Relaxed structures: VCr2Mn

One point defect at a time was put into VCr2Mn: Cr vacancy (next to 4 Cr and 4 V); Mn vacancy. The perfect cell has 32 atoms. Its lattice was held, and the atoms relaxed.

VCr2Mn (F-43m), spin-polarized, relaxed in PBEsol:
{"group": "F-43m", "cell": {"a": 5.65}, "sites": [["Cr", "4b", 0, 0, 0.5], ["Cr", "4d", 0.25, 0.25, 0.75], ["Mn", "4c", 0.25, 0.25, 0.25], ["V", "4a", 0, 0, 0]]}

A neutral Cr vacancy (next to 4 Cr and 4 V) in VCr2Mn (F-43m), 32-atom cell, spin-polarized, relaxed in r2SCAN (doubtful):
{"group": "F-43m", "cell": {"a": 11.889}, "sites": [["Cr", "4c", 0.25, 0.25, 0.25], ["Cr", "16e", 0.1247, 0.1247, 0.8753], ["Cr", "16e", 0.125, 0.125, 0.375], ["Cr", "24f", 0, 0, 0.251], ["Mn", "4a", 0, 0, 0], ["Mn", "4b", 0, 0, 0.5], ["Mn", "24g", 0.002, 0.25, 0.25], ["V", "16e", 0.1253, 0.1253, 0.1253], ["V", "16e", 0.1268, 0.1268, 0.6268]]}

A neutral Cr vacancy (next to 4 Cr and 4 V) in VCr2Mn (F-43m), 32-atom cell, spin-polarized, relaxed in PBEsol:
{"group": "F-43m", "cell": {"a": 11.3}, "sites": [["Cr", "4c", 0.25, 0.25, 0.25], ["Cr", "16e", 0.1227, 0.1227, 0.3773], ["Cr", "16e", 0.1236, 0.1236, 0.8764], ["Cr", "24f", 0, 0, 0.2506], ["Mn", "4a", 0, 0, 0], ["Mn", "4b", 0, 0, 0.5], ["Mn", "24g", 0.0005, 0.25, 0.75], ["V", "16e", 0.1263, 0.1263, 0.1263], ["V", "16e", 0.1316, 0.1316, 0.6316]]}

A neutral Mn vacancy in VCr2Mn (F-43m), 32-atom cell, spin-polarized, relaxed in r2SCAN (doubtful):
{"group": "F-43m", "cell": {"a": 11.889}, "sites": [["Cr", "4c", 0.25, 0.25, 0.25], ["Cr", "4d", 0.25, 0.25, 0.75], ["Cr", "16e", 0.1256, 0.1256, 0.3744], ["Cr", "16e", 0.1256, 0.1256, 0.8744], ["Cr", "24f", 0, 0, 0.252], ["Mn", "4b", 0, 0, 0.5], ["Mn", "24g", 0.0008, 0.25, 0.25], ["V", "16e", 0.1231, 0.1231, 0.1231], ["V", "16e", 0.1249, 0.1249, 0.6249]]}

A neutral Mn vacancy in VCr2Mn (F-43m), 32-atom cell, spin-polarized, relaxed in PBEsol:
{"group": "F-43m", "cell": {"a": 11.3}, "sites": [["Cr", "4c", 0.25, 0.25, 0.25], ["Cr", "4d", 0.25, 0.25, 0.75], ["Cr", "16e", 0.1263, 0.1263, 0.8737], ["Cr", "16e", 0.1269, 0.1269, 0.3731], ["Cr", "24f", 0, 0, 0.25], ["Mn", "4b", 0, 0, 0.5], ["Mn", "24g", 0.0006, 0.25, 0.25], ["V", "16e", 0.1193, 0.1193, 0.1193], ["V", "16e", 0.1238, 0.1238, 0.6238]]}
